Computed properties of CdZnHg2STe3 (Amm2)

CdZnHg2STe3 was modelled from CdHg3STe3 (Amm2; itself made from HgTe by substitution) by replacing 33.3% of the Hg by Zn in an ordered pattern.

How was it computed?
Our DFT code relaxed the cell in r2SCAN, with our DFT code's soft PAW datasets, plane waves to 500 eV, Gaussian smearing of 0.02 eV. That geometry also served for G0W0@r2SCAN (VASP). A copy was also relaxed with PBEsol (our DFT code).

Computing times, on virtual CPUs of a shared AMD EPYC server
Method | k-points | One run
r2SCAN (our DFT code) | 6×4×4 | 1.6 min on 1 CPU
r2SCAN (GPAW) | 6×4×4 | not given
PBEsol (our DFT code) | 6×4×4 | 61 s on 1 CPU
OFR2 (VASP) | 6×4×4 | not given
rSCAN (VASP) | 6×4×4 | not given
HISS (our DFT code) | 4×2×2 | 99 s on 1 CPU
HSE06 (VASP) | 4×2×2 | not given
G0W0@r2SCAN (VASP) | 3×2×2 | not given
evGW0@r2SCAN (VASP) | 3×2×2 | not given
One run is the wall time to compute the 8-atom cell from scratch, at fixed geometry with those k-points, plus any analysis of its bands, orbitals and charges, which differs between methods. Semilocal runs correct the energies, forces and stresses of HISS (our DFT code) and HSE06 (VASP) for a coarse k-mesh, and a single run's time leaves them out.

The G0W0@r2SCAN gap is rough, as its basis and k-mesh aren't fully converged. Spin-orbit coupling is left out of the properties listed below, though the crystal holds Hg and Te. The formation energy's elemental references include the S8 molecule.

Where are the atoms?
data_CdZnHg2STe3
_symmetry_space_group_name_H-M 'Amm2'
_symmetry_Int_Tables_number 38
_cell_length_a 4.442
_cell_length_b 8.896
_cell_length_c 12.582
_cell_angle_alpha 90
_cell_angle_beta 90
_cell_angle_gamma 90
loop_
_atom_site_label
_atom_site_fract_x
_atom_site_fract_y
_atom_site_fract_z
S1 0.5 0 0.3761
Cd1 0 0 0.4826
Te1 0 0.244 0.1189
Te2 0.5 0 0.8867
Zn1 0 0 0.0029
Hg1 0.5 0.2399 0.257

What does the calculation predict?
Band gap (eV): r2SCAN gives 0.24, G0W0@r2SCAN gives 0.54, PBEsol gives 0.00
Formation energy (eV/atom): r2SCAN gives −0.401, PBEsol gives −0.292
Volume per atom (Å³): r2SCAN gives 31.07, PBEsol gives 30.25
Bulk modulus (GPa): PBEsol gives 48

The r2SCAN gap is so narrow that the bands may be crossed or inverted. The self-consistent evGW0@r2SCAN in the program VASP gives a band gap of 0.62 eV. The hybrid HISS in our DFT code disagrees on the band gap, giving 1.02 eV.

What is known of its stability?
At 0 K, r2SCAN finds no imaginary vibration at the zone centre.